Relaxed structures: ZrN

Films of ZrN were cut with (001) or (110) faces. Each has the bulk's composition, and bare surfaces. The in-plane lattice was held at the bulk's, and all atoms relaxed.

ZrN (Fm-3m), relaxed in OFR2 (VASP):
{"group": "Fm-3m", "cell": {"a": 4.57}, "sites": [["N", "4a", 0, 0, 0], ["Zr", "4b", 0, 0, 0.5]]}

The (001) surface of ZrN (Fm-3m), 9.1 Å film, relaxed in r2SCAN+SOC (our DFT code):
8
Lattice="3.2427 0 0 0 3.2427 0 0 0 19.8316" pbc="T T F"
N 1.621 1.621 6.44
Zr 0 0 6.585
N 0 0 8.736
Zr 1.621 1.621 8.793
Zr 0 0 11.039
N 1.621 1.621 11.095
Zr 1.621 1.621 13.246
N 0 0 13.391

The (001) surface of ZrN (Fm-3m), 9.1 Å film, relaxed in AM05 (SIESTA):
8
Lattice="3.2234 0 0 0 3.2234 0 0 0 19.8316" pbc="T T F"
N 1.612 1.612 6.451
Zr 0 0 6.605
N 0 0 8.751
Zr 1.612 1.612 8.797
Zr 0 0 11.035
N 1.612 1.612 11.08
Zr 1.612 1.612 13.226
N 0 0 13.381

The (110) surface of ZrN (Fm-3m), 9.7 Å film, relaxed in r2SCAN (our DFT code):
12
Lattice="3.2428 0 0 0 4.5861 0 0 0 21.0512" pbc="T T F"
Zr 1.621 0 6.613
N 1.621 2.293 6.568
Zr 0 2.293 8.001
N 0 0 8.068
Zr 1.621 0 9.684
N 1.621 2.293 9.73
N 0 0 11.321
Zr 0 2.293 11.368
Zr 1.621 0 13.05
N 1.621 2.293 12.983
Zr 0 2.293 14.439
N 0 0 14.483

The (110) surface of ZrN (Fm-3m), 9.7 Å film, relaxed in r2SCAN+SOC (our DFT code):
12
Lattice="3.2427 0 0 0 4.5859 0 0 0 21.0512" pbc="T T F"
Zr 1.621 0 6.613
N 1.621 2.293 6.569
Zr 0 2.293 8.001
N 0 0 8.068
Zr 1.621 0 9.684
N 1.621 2.293 9.73
N 0 0 11.321
Zr 0 2.293 11.368
Zr 1.621 0 13.05
N 1.621 2.293 12.983
Zr 0 2.293 14.439
N 0 0 14.482

The (110) surface of ZrN (Fm-3m), 9.7 Å film, relaxed in AM05 (SIESTA):
12
Lattice="3.2234 0 0 0 4.5586 0 0 0 21.0512" pbc="T T F"
N 1.612 2.279 6.569
Zr 1.612 0 6.65
Zr 0 2.279 8.028
N 0 0 8.083
Zr 1.612 0 9.693
N 1.612 2.279 9.733
N 0 0 11.318
Zr 0 2.279 11.358
Zr 1.612 0 13.024
N 1.612 2.279 12.968
Zr 0 2.279 14.401
N 0 0 14.482
